Relaxed structures: LaTe

In LaTe, a fraction x of the Te atoms was replaced by P. Every composition used one cell of 8 atoms with 4 of these sites, and the atoms and the lattice relaxed.

LaTe (Fm-3m), relaxed in optB88-vdW (CP2K):
{"group": "Fm-3m", "cell": {"a": 6.515}, "sites": [["La", "4a", 0, 0, 0], ["Te", "4b", 0, 0, 0.5]]}

La4PTe3 (Pm-3m), relaxed in LDA (Quantum ESPRESSO):
{"group": "Pm-3m", "cell": {"a": 6.253}, "sites": [["La", "1a", 0, 0, 0], ["La", "3c", 0, 0.5, 0.5], ["P", "1b", 0.5, 0.5, 0.5], ["Te", "3d", 0, 0, 0.5]]}

La4PTe3 (Pm-3m), relaxed in optB88-vdW (CP2K):
{"group": "Pm-3m", "cell": {"a": 6.411}, "sites": [["La", "1a", 0, 0, 0], ["La", "3c", 0, 0.5, 0.5], ["P", "1b", 0.5, 0.5, 0.5], ["Te", "3d", 0, 0, 0.5]]}

La2PTe (P4/mmm), relaxed in PBEsol (VASP):
{"group": "P4/mmm", "cell": {"a": 4.38, "c": 6.188}, "sites": [["La", "1a", 0, 0, 0], ["La", "1d", 0.5, 0.5, 0.5], ["P", "1b", 0, 0, 0.5], ["Te", "1c", 0.5, 0.5, 0]]}

La2PTe (P4/mmm), relaxed in LDA (Quantum ESPRESSO):
{"group": "P4/mmm", "cell": {"a": 4.352, "c": 6.148}, "sites": [["La", "1a", 0, 0, 0], ["La", "1d", 0.5, 0.5, 0.5], ["P", "1b", 0, 0, 0.5], ["Te", "1c", 0.5, 0.5, 0]]}

La2PTe (P4/mmm), relaxed in optB88-vdW (CP2K):
{"group": "P4/mmm", "cell": {"a": 4.456, "c": 6.291}, "sites": [["La", "1a", 0, 0, 0], ["La", "1d", 0.5, 0.5, 0.5], ["P", "1b", 0, 0, 0.5], ["Te", "1c", 0.5, 0.5, 0]]}

La4P3Te (Pm-3m), relaxed in PBEsol (VASP):
{"group": "Pm-3m", "cell": {"a": 6.088}, "sites": [["La", "1b", 0.5, 0.5, 0.5], ["La", "3d", 0, 0, 0.5], ["P", "3c", 0, 0.5, 0.5], ["Te", "1a", 0, 0, 0]]}

La4P3Te (Pm-3m), relaxed in LDA (Quantum ESPRESSO):
{"group": "Pm-3m", "cell": {"a": 6.051}, "sites": [["La", "1b", 0.5, 0.5, 0.5], ["La", "3d", 0, 0, 0.5], ["P", "3c", 0, 0.5, 0.5], ["Te", "1a", 0, 0, 0]]}

La4P3Te (Pm-3m), relaxed in optB88-vdW (CP2K):
{"group": "Pm-3m", "cell": {"a": 6.185}, "sites": [["La", "1b", 0.5, 0.5, 0.5], ["La", "3d", 0, 0, 0.5], ["P", "3c", 0, 0.5, 0.5], ["Te", "1a", 0, 0, 0]]}

LaP (Fm-3m), relaxed in optB88-vdW (CP2K):
{"group": "Fm-3m", "cell": {"a": 6.065}, "sites": [["La", "4a", 0, 0, 0], ["P", "4b", 0, 0, 0.5]]}
